Relaxed structures: Ge4SeS3

The Se and S atoms of Ge4SeS3 were arranged in different patterns on the sites that they share. All patterns used one cell of 16 atoms with 8 of these sites, and the atoms and the lattice relaxed.

Ge4SeS3 (R3m), relaxed in PBE (GPAW):
{"group": "R3m", "cell": {"a": 7.696, "c": 10.153}, "sites": [["Ge", "3a", 0, 0, 0.0083], ["Ge", "9b", 0.1724, 0.3449, 0.3411], ["S", "9b", 0.0024, 0.5012, 0.4678], ["Se", "3a", 0, 0, 0.481]]}

Ge4SeS3 (Cm), relaxed in PBE (GPAW):
{"group": "Cm", "cell": {"a": 11.14, "b": 7.688, "c": 4.033, "beta": 93.48}, "sites": [["Ge", "2a", 0.003, 0.5, 0.9775], ["Ge", "2a", 0.4971, 0.5, 0.9779], ["Ge", "4b", 0.2568, 0.2572, 0.4895], ["S", "2a", 0.2388, 0.5, 0.0545], ["S", "4b", 0.4838, 0.2506, 0.5629], ["Se", "2a", 0.2398, 0, 0.0457]]}

Ge4SeS3 (Pm), relaxed in PBE (GPAW):
{"group": "Pm", "cell": {"a": 6.67, "b": 3.848, "c": 7.071, "beta": 108.32}, "sites": [["Ge", "1a", 0.0076, 0, 0.0149], ["Ge", "1a", 0.5133, 0, 0.5074], ["Ge", "1b", 0.5044, 0.5, 0.0185], ["Ge", "1b", 0.9914, 0.5, 0.5051], ["S", "1a", 0.7354, 0, 0.2126], ["S", "1b", 0.2352, 0.5, 0.2038], ["S", "1b", 0.7349, 0.5, 0.7009], ["Se", "1a", 0.2376, 0, 0.7166]]}
